Crystal record: Sr3Au2Sn3Pb (Cm)

This crystal was derived from Sr3Au2Sn4 (C2/m) by replacing 25% of the Sn by Pb in an ordered pattern.

The DFT code relaxed the cell in PBEsol, with the DFT code's soft PAW datasets, plane waves to 420 eV, Gaussian smearing of 0.1 eV. A copy was also relaxed with the machine-learned potential MACE-MPA-0 and r2SCAN.

Computing times, on virtual CPUs of a shared AMD EPYC server
Method | k-points | One run
PBEsol | 8×8×4 | 2.1 min on 1 CPU
r2SCAN | 8×8×4 | 1.7 min on 1 CPU
MACE-MPA-0 | n/a | under 1 s on 1 CPU
One run is the wall time to compute the 9-atom cell from scratch, at fixed geometry with those k-points, plus any analysis of its bands, orbitals and charges, which differs between methods.

The density of states is a broadened average over interpolated bands, and can be 20% or more from the value at the Fermi level itself. A review of the runs doubts the bulk modulus, density of states, formation energy and volume per atom from r2SCAN, as this method may have relaxed the cell to another structure than the given one.

Property | Method and value
Formation energy (eV/atom) | PBEsol gives −0.632, MACE-MPA-0 gives −0.605, r2SCAN gives −0.681
Volume per atom (Å³) | PBEsol gives 28.32, MACE-MPA-0 gives 30.37, r2SCAN gives 29.70
Bulk modulus (GPa) | PBEsol gives 47, MACE-MPA-0 gives 35, r2SCAN gives 45
Density of states within 0.4 eV of E_F (states/eV per atom) | PBEsol gives 0.41, r2SCAN gives 0.43

It has no band gap in PBEsol.

At 0 K, PBEsol finds no imaginary vibration at the zone centre. Its PBEsol energy of mixing from Sr3Au2Sn4 and Sr3Au2Pb4 in the C2/m structure is +5 meV/atom.

data_Sr3Au2Sn3Pb
_symmetry_space_group_name_H-M 'Cm'
_symmetry_Int_Tables_number 8
_cell_length_a 11.575
_cell_length_b 4.871
_cell_length_c 9.378
_cell_angle_alpha 90
_cell_angle_beta 105.42
_cell_angle_gamma 90
loop_
_atom_site_label
_atom_site_fract_x
_atom_site_fract_y
_atom_site_fract_z
Sr1 0.0067 0 0.0135
Sr2 0.6324 0 0.6887
Sr3 0.3664 0 0.3104
Pb1 0.9014 0 0.5763
Sn1 0.1043 0 0.4236
Sn2 0.7098 0 0.0584
Sn3 0.3006 0 0.9422
Au1 0.6587 0 0.3264
Au2 0.3197 0 0.6606